Monoclinic AuSbTe2O8 from first principles

This crystal was modelled from AuSbW2O8 (P2; itself made from FeWO4 by substitution) by replacing W by Te.

How was it computed?
The geometry is from PBEsol (VASP, 520 eV cutoff) under symmetry constraints. Single-point runs followed with the hybrid HSE06@PBE (GPAW) and r2SCAN (VASP).

Computing times, on virtual CPUs of a shared server
Method | k-points | One run
PBEsol (VASP) | 5×5×5 | not given
r2SCAN (VASP) | 5×5×5 | not given
HSE06@PBE (GPAW) | 3×3×3 | 2.5 min on 6 CPUs
One run is the wall time to compute the 12-atom cell from scratch, at fixed geometry with those k-points, plus any analysis of its bands, orbitals and charges, which differs between methods.

An atom moved by 1.0 Å as the cell relaxed, so its bonds may not be those that it was built with. The cell's proportions changed by 29% as it relaxed. A machine-learned potential finds that this structure, once disturbed, distorts and gains at least 15 meV per atom. The HSE06@PBE k-mesh misses a band edge, which was reached by a step of 0.49 eV along the PBEsol bands. Spin-orbit coupling is left out of the properties listed below, though the crystal holds Te.

Where are the atoms?
The crystal is monoclinic (P2). Its primitive cell in POSCAR format:
AuSbTe2O8
1.0
5.3442 0 -0.6387
0 6.569 0
-0.599 0 5.1717
O Sb Te Au
8 1 2 1
Direct
0.732 0.3146 0.6875
0.268 0.3146 0.3125
0.2606 0.6524 0.8515
0.7394 0.6524 0.1485
0.6921 0.8958 0.7259
0.3079 0.8958 0.2741
0.707 0.081 0.2302
0.293 0.081 0.7698
0 0.4411 0
0.5 0.1205 0.5
0.5 0.8717 0
0 0.6791 0.5

What does the calculation predict?
Band gap (eV): PBEsol gives 0.66, HSE06@PBE gives 1.57, r2SCAN gives 0.93
Formation energy (eV/atom): PBEsol gives −0.828
Volume per atom (Å³): PBEsol gives 14.92
Harmonic-mean hole mass (m_e): PBEsol gives 1.08

In PBEsol the gap is indirect; the valence edge is mainly O p and Au d; the conduction edge is mainly O p and Te s. PBEsol in the program GPAW has no result, as it relaxes the crystal to another structure. PBEsol in the program Quantum ESPRESSO has no result, as it relaxes the crystal to another structure.